Relaxed structures: Al5PAsSb3

Films of Al5PAsSb3 with (010) faces were cut to different thicknesses. Each has the bulk's composition, and bare surfaces. Indices refer to the conventional cell of the ordered crystal (Imm2). On the tetragonal axes of the simpler crystal in which P and As aren't told apart, (010) is of the type {100}. The in-plane lattice was held at the bulk's, and all atoms relaxed.

The (010) surface of Al5PAsSb3 (Imm2), 4.2 Å film, relaxed in HSE06:
20
Lattice="4.1986 0 0 0 29.5547 0 0 0 15.0981" pbc="T T F"
Sb 0 7.689 5.793
Sb 0 24.925 5.89
Sb 0 19.833 6.06
As 0 1.905 6.809
Al 2.099 26.162 6.842
Al 2.099 8.556 7.136
P 0 13.389 7.166
Al 0 17.61 7.435
Al 2.099 20.689 7.396
Al 0 29.181 7.494
Al 2.099 14.404 7.604
Al 2.099 2.832 7.663
Al 0 5.912 7.702
P 2.099 28.166 7.932
Al 0 23.333 7.962
Al 0 11.385 8.256
As 2.099 16.683 8.289
Sb 2.099 5.055 9.038
Sb 2.099 10.148 9.208
Sb 2.099 22.466 9.305

The (010) surface of Al5PAsSb3 (Imm2), 4.2 Å film, relaxed in PBEsol:
20
Lattice="4.195 0 0 0 29.45 0 0 0 15.0981" pbc="T T F"
Sb 0 7.785 5.713
Sb 0 24.804 5.842
Sb 0 19.872 6.152
As 0 1.866 6.896
Al 2.098 25.992 6.876
P 0 13.269 7.101
Al 2.098 8.496 7.169
Al 0 17.558 7.391
Al 2.098 14.293 7.541
Al 2.098 20.678 7.532
Al 0 5.953 7.566
Al 0 29.018 7.557
Al 2.098 2.833 7.707
Al 0 23.221 7.929
P 2.098 27.994 7.997
Al 0 11.267 8.222
As 2.098 16.591 8.202
Sb 2.098 5.147 8.946
Sb 2.098 10.079 9.256
Sb 2.098 22.51 9.385

The (010) surface of Al5PAsSb3 (Imm2), 4.2 Å film, relaxed in r2SCAN:
20
Lattice="4.2024 0 0 0 29.5759 0 0 0 15.0981" pbc="T T F"
Sb 0 7.703 5.786
Sb 0 24.931 5.885
Sb 0 19.857 6.066
As 0 1.903 6.849
Al 2.101 26.17 6.829
Al 2.101 8.57 7.127
P 0 13.39 7.187
Al 0 17.624 7.423
Al 2.101 20.719 7.396
Al 0 29.195 7.496
Al 2.101 14.407 7.602
Al 2.101 2.837 7.675
Al 0 5.931 7.702
P 2.101 28.178 7.911
Al 0 23.357 7.971
As 2.101 16.691 8.25
Al 0 11.383 8.269
Sb 2.101 5.069 9.032
Sb 2.101 10.143 9.213
Sb 2.101 22.491 9.312

The (010) surface of Al5PAsSb3 (Imm2), 6.3 Å film, relaxed in HSE06:
30
Lattice="4.1986 0 0 0 29.5547 0 0 0 17.1962" pbc="T T F"
Sb 0 7.328 6.163
Sb 0 19.021 6.172
Sb 0 25.324 6.172
As 0 1.228 6.377
P 0 13.502 6.488
Al 2.099 2.406 6.918
Al 2.099 8.705 6.884
Al 2.099 20.392 6.9
Al 2.099 14.556 6.974
Al 2.099 26.651 6.974
Al 0 0.099 8.598
Sb 2.099 4.475 8.598
Al 0 6.131 8.598
Sb 2.099 10.734 8.598
Al 0 12.386 8.598
As 2.099 16.397 8.598
Al 0 17.803 8.598
Sb 2.099 22.44 8.598
Al 0 24.102 8.598
P 2.099 28.361 8.598
Al 2.099 14.556 10.223
Al 2.099 26.651 10.222
Al 2.099 2.406 10.279
Al 2.099 8.705 10.313
Al 2.099 20.392 10.297
P 0 13.502 10.709
As 0 1.228 10.819
Sb 0 7.328 11.034
Sb 0 19.021 11.024
Sb 0 25.324 11.025

The (010) surface of Al5PAsSb3 (Imm2), 6.3 Å film, relaxed in PBEsol:
30
Lattice="4.195 0 0 0 29.45 0 0 0 17.1962" pbc="T T F"
Sb 0 7.283 6.148
Sb 0 25.223 6.15
Sb 0 18.946 6.16
As 0 1.199 6.364
P 0 13.454 6.466
Al 2.098 8.646 6.938
Al 2.098 20.303 6.939
Al 2.098 2.364 6.956
Al 2.098 14.497 7.003
Al 2.098 26.544 6.999
Al 0 0.118 8.598
Sb 2.098 4.469 8.598
Al 0 6.158 8.598
Sb 2.098 10.714 8.598
Al 0 12.404 8.598
As 2.098 16.365 8.598
Al 0 17.772 8.598
Sb 2.098 22.384 8.598
Al 0 24.086 8.598
P 2.098 28.273 8.598
Al 2.098 2.364 10.24
Al 2.098 14.497 10.194
Al 2.098 26.544 10.197
Al 2.098 8.646 10.258
Al 2.098 20.303 10.257
P 0 13.454 10.73
As 0 1.199 10.832
Sb 0 7.283 11.049
Sb 0 18.946 11.037
Sb 0 25.223 11.046

The (010) surface of Al5PAsSb3 (Imm2), 6.3 Å film, relaxed in r2SCAN:
30
Lattice="4.2024 0 0 0 29.5759 0 0 0 17.1962" pbc="T T F"
Sb 0 7.335 6.16
Sb 0 19.031 6.168
Sb 0 25.344 6.168
As 0 1.228 6.379
P 0 13.522 6.487
Al 2.101 2.402 6.91
Al 2.101 8.714 6.876
Al 2.101 20.405 6.891
Al 2.101 14.573 6.967
Al 2.101 26.672 6.967
Al 0 0.095 8.598
Sb 2.101 4.472 8.598
Al 0 6.131 8.598
Sb 2.101 10.742 8.598
Al 0 12.401 8.598
As 2.101 16.408 8.598
Al 0 17.81 8.598
Sb 2.101 22.45 8.598
Al 0 24.117 8.598
P 2.101 28.378 8.598
Al 2.101 14.573 10.229
Al 2.101 26.672 10.229
Al 2.101 2.402 10.287
Al 2.101 8.714 10.32
Al 2.101 20.405 10.305
P 0 13.522 10.709
As 0 1.228 10.817
Sb 0 7.335 11.036
Sb 0 19.031 11.028
Sb 0 25.344 11.028
